Orthorhombic SrSn4Se2S3 from first principles

This crystal was modelled from SrPb4Se5 (Immm) by replacing 60% of the Se by S in an ordered pattern, then replacing Pb by Sn.

How was it computed?
Structure relaxed by r2SCAN in our DFT code. Also run on that structure: G0W0@HSE06 (VASP). Relaxed separately: PBEsol (our DFT code).

Computing times, on virtual CPUs of a shared AMD EPYC server
Method | k-points | One run
r2SCAN (our DFT code) | 6×6×6 | 80 s on 1 CPU
PBEsol (our DFT code) | 6×6×6 | 52 s on 1 CPU
r2SCAN+rVV10+SOC (our DFT code) | 6×6×6 | 1.9 min on 4 CPUs
HSE06 (our DFT code) | 4×4×4 | 80 s on 2 CPUs
HISS (our DFT code) | 4×4×4 | 71 s on 2 CPUs
G0W0@HSE06 (VASP) | 2×2×2 | not given
One run is the wall time to compute the 10-atom cell from scratch, at fixed geometry with those k-points, plus any analysis of its bands, orbitals and charges, which differs between methods.

A machine-learned potential finds that this structure, once disturbed, distorts and gains at least 15 meV per atom. The G0W0@HSE06 k-mesh misses a band edge, which was reached by a step of 0.18 eV along the r2SCAN bands. The formation energy's elemental references include the S8 molecule.

Where are the atoms?
{"space_group": "Immm (No. 71)", "abc_angstrom": [4.22, 5.948, 21.09], "angles": [90, 90, 90], "sites": [["S", "2d", 0, 0.5, 0], ["Se", "4j", 0.5, 0, 0.1057], ["S", "4j", 0, 0.5, 0.1972], ["Sr", "2a", 0, 0, 0], ["Sn", "4i", 0, 0, 0.2067], ["Sn", "4i", 0, 0, 0.3996]]}

What is known of its stability?
At 0 K, PBEsol finds it unstable, with imaginary vibration at the zone centre (down to 76i cm⁻¹).

What does the calculation predict?
Method | Band gap (eV) | Formation energy (eV/atom) | Volume per atom (Å³) | Highest TO phonon at Γ (cm⁻¹)
r2SCAN | 0.27 | −0.784 | 26.47 | n/a
G0W0@HSE06 | 0.45 | n/a | n/a | n/a
PBEsol | 0.00 | −0.766 | 25.54 | 226

VdW-DF2 in the program VASP disagrees on the volume per atom, giving 29.49 Å³.